Relaxed structures: VNbS4

A uniaxial stress strained a sheet of VNbS4 along a shortest lattice vector. Positive strain is tensile. The atoms and the rest of the lattice relaxed, so that the only stress is the imposed one.

A sheet of VNbS4, -2% uniaxial strain along a shortest lattice vector, spin-polarized, relaxed in PBE (GPAW):
6
Lattice="0 -5.7026 0 3.2162 0 0 0 0 16.101" pbc="T T F"
S 0 -3.858 6.492
S 1.608 -0.904 6.538
V 0 -5.691 8.051
Nb 1.608 -2.843 8.051
S 0 -3.858 9.609
S 1.608 -0.904 9.563

A sheet of VNbS4, -1% uniaxial strain along a shortest lattice vector, spin-polarized, relaxed in PBE (GPAW):
6
Lattice="0 -5.6843 0 3.2491 0 0 0 0 16.101" pbc="T T F"
S 0 -3.843 6.496
S 1.625 -0.9 6.541
V 0 -5.676 8.051
Nb 1.625 -2.838 8.051
S 0 -3.843 9.605
S 1.625 -0.9 9.56

A sheet of VNbS4, +1% uniaxial strain along a shortest lattice vector, spin-polarized, relaxed in PBE (GPAW):
6
Lattice="0 -5.6459 0 3.3147 0 0 0 0 16.101" pbc="T T F"
S 0 -3.811 6.503
S 1.657 -0.892 6.545
V 0 -5.645 8.051
Nb 1.657 -2.829 8.051
S 0 -3.811 9.598
S 1.657 -0.892 9.556

A sheet of VNbS4, +2% uniaxial strain along a shortest lattice vector, spin-polarized, relaxed in PBE (GPAW):
6
Lattice="0 -5.6264 0 3.3475 0 0 0 0 16.101" pbc="T T F"
S 0 -3.795 6.507
S 1.674 -0.888 6.547
Nb 1.674 -2.824 8.051
V 0 -0.002 8.051
S 0 -3.795 9.594
S 1.674 -0.888 9.554

A sheet of VNbS4, +2% uniaxial strain along a shortest lattice vector, other dimensions held, spin-polarized, relaxed in PBE (GPAW):
6
Lattice="0 -5.6654 0 3.3475 0 0 0 0 16.101" pbc="T T F"
S 0 -3.822 6.51
S 1.674 -0.896 6.55
Nb 1.674 -2.84 8.051
V 0 0 8.051
S 0 -3.822 9.591
S 1.674 -0.896 9.551
